Cubic PdNi3 from first principles

The starting structure is that of Ni3Fe (Fm-3m), with Fe replaced by Pd.

ABINIT relaxed the cell in PBEsol, with JTH v2.0 PAW datasets, a 41 Ha cutoff and 0.1 eV Gaussian smearing. That geometry also served for SCAN (VASP). A copy was also relaxed with the machine-learned potential PET-OMat-S.

Computing times, on virtual CPUs of a shared server
Method | k-points | One run
PBEsol (ABINIT) | 12×12×12 | 6.1 min on 16 CPUs
SCAN (VASP) | 12×12×12 | not given
PET-OMat-S | n/a | under 1 s on 1 CPU
One run is the wall time to compute the 4-atom cell from scratch, at fixed geometry with those k-points, plus any analysis of its bands, orbitals and charges, which differs between methods.

A machine-learned potential finds that this structure, once disturbed, distorts and gains at least 88 meV per atom. The Fermi velocity is from interpolated bands, which at times puts it 10 to 20% too low. The density of states is a broadened average over interpolated bands, and can be 20% or more from the value at the Fermi level itself. Bulk PdNi3 was computed with parallel spins. At its relaxed geometry under PBEsol, the lower of two antiparallel starts ends within 15 meV per magnetic atom, so the true order is left open. The k-mesh alone can make changes of about 3% in the density of states, so its trend here is hardly resolved.

Cubic, Fm-3m (No. 225), with a = 5.718 Å
Ni 8c (1/4, 1/4, 1/4), 4b (0, 0, 1/2)
Pd 4a (0, 0, 0)

At 0 K, PBEsol in the program VASP finds it unstable against strain. In PBEsol it is unstable against its elements.

Property | PBEsol | PET-OMat-S | SCAN
Formation energy (eV/atom) | 0.138 | 0.115 | n/a
Spin moment per atom (μB) | 0.51 | n/a | 0.60
Volume per atom (Å³) | 11.68 | 12.08 | n/a
Density of states at E_F (states/eV per atom) | 1.61 | n/a | 0.93
Highest phonon at Γ (cm⁻¹) | n/a | 229 | n/a
Mean Fermi velocity (10⁵ m/s) | 2.4 | n/a | 3.9

It has no band gap in PBEsol, and the states at the Fermi level are mainly Ni d.

The measured saturation moment per atom is 0.59 μB (quoted by Singh, 2002; it includes the orbital moment), while PBEsol gives 0.51 μB.